Relaxed structures: RuWO5

Films of RuWO5 with (110) faces were cut to different thicknesses. Each has the bulk's composition, and bare surfaces. Indices refer to the conventional cell of the ordered crystal (Amm2). The in-plane lattice was held at the bulk's, and all atoms relaxed.

RuWO5 (Amm2), relaxed in r2SCAN:
{"group": "Amm2", "cell": {"a": 3.728, "b": 3.913, "c": 12.325}, "sites": [["O", "2a", 0, 0, 0.0057], ["O", "2a", 0, 0, 0.3153], ["O", "2a", 0, 0, 0.6769], ["O", "2b", 0.5, 0, 0.1569], ["O", "2b", 0.5, 0, 0.8473], ["Ru", "2a", 0, 0, 0.8477], ["W", "2a", 0, 0, 0.1501]]}

The (110) surface of RuWO5 (Amm2), 4.0 Å film, relaxed in r2SCAN:
21
Lattice="12.3243 0 0 0 5.4051 0 0 0 15.6961" pbc="T T F"
O 7.012 0.646 5.457
O 9.661 0.687 5.815
O 0.267 1.225 6.264
O 5.285 2.97 6.577
W 8.091 0.628 6.756
O 0.258 3.669 7.067
Ru 11.134 0.523 7.195
W 0.928 2.119 7.848
O 2.71 2.119 7.848
Ru 4.625 2.119 7.848
O 7.761 2.119 7.848
O 10.345 2.119 7.848
O 7.104 4.822 7.848
O 9.438 4.822 7.848
Ru 11.134 3.715 8.501
O 0.258 0.569 8.629
W 8.091 3.61 8.94
O 5.285 1.268 9.119
O 0.267 3.013 9.432
O 9.661 3.551 9.882
O 7.012 3.592 10.239

The (110) surface of RuWO5 (Amm2), 4.0 Å film, relaxed in PBEsol:
21
Lattice="12.2784 0 0 0 5.3973 0 0 0 15.6961" pbc="T T F"
O 7 0.635 5.445
O 9.649 0.687 5.822
O 0.299 1.161 6.268
O 5.248 2.971 6.567
W 8.07 0.628 6.759
O 0.216 3.65 7.036
Ru 11.095 0.549 7.217
W 0.91 2.116 7.848
O 2.695 2.116 7.848
Ru 4.602 2.116 7.848
O 7.716 2.116 7.848
O 10.274 2.116 7.848
O 7.082 4.815 7.848
O 9.418 4.815 7.848
Ru 11.095 3.683 8.479
O 0.216 0.582 8.66
W 8.07 3.604 8.937
O 5.248 1.261 9.129
O 0.299 3.071 9.428
O 9.649 3.545 9.874
O 7 3.597 10.251

The (110) surface of RuWO5 (Amm2), 5.4 Å film, relaxed in r2SCAN:
28
Lattice="12.3243 0 0 0 5.4051 0 0 0 17.0441" pbc="T T F"
O 4.152 3.083 4.984
O 8.444 0.282 5.128
Ru 3.984 2.795 6.605
W 8.353 0.077 6.81
O 4.281 1.076 7.134
O 7.949 3.742 7.184
O 0.525 1.073 7.437
O 9.92 0.555 7.515
O 7.004 1.152 7.499
O 2.298 3.16 7.498
O 5.32 3.778 7.547
O 11.829 3.715 7.578
W 0.733 2.624 8.283
Ru 5.315 0.239 8.423
Ru 11.477 0.007 8.621
W 6.896 3.027 8.761
O 5.667 1.936 9.467
O 11.482 1.873 9.497
O 8.46 2.491 9.546
O 0.842 4.499 9.545
O 3.758 5.096 9.529
O 6.687 4.578 9.607
O 1.787 1.909 9.86
O 10.443 4.575 9.91
W 2.19 0.169 10.235
Ru 10.146 2.856 10.439
O 2.282 5.369 11.916
O 10.314 2.568 12.06

The (110) surface of RuWO5 (Amm2), 5.4 Å film, relaxed in PBEsol:
28
Lattice="12.2784 0 0 0 5.3973 0 0 0 17.0441" pbc="T T F"
O 4.138 3.08 4.985
O 8.424 0.288 5.147
Ru 3.962 2.788 6.612
W 8.322 0.067 6.833
O 4.296 1.079 7.135
O 7.908 3.718 7.186
O 0.492 1.057 7.388
O 6.988 1.154 7.528
O 2.285 3.115 7.486
O 5.29 3.783 7.548
O 9.89 0.533 7.552
O 11.783 3.733 7.594
W 0.712 2.594 8.284
Ru 5.32 0.229 8.42
Ru 11.46 0.017 8.624
W 6.851 3.049 8.76
O 5.643 1.91 9.45
O 11.429 1.86 9.496
O 0.848 4.489 9.516
O 3.751 5.109 9.492
O 8.424 2.528 9.558
O 6.631 4.586 9.656
O 1.768 1.925 9.858
O 10.435 4.564 9.909
W 2.183 0.179 10.211
Ru 10.102 2.854 10.432
O 2.285 5.355 11.897
O 10.277 2.562 12.059
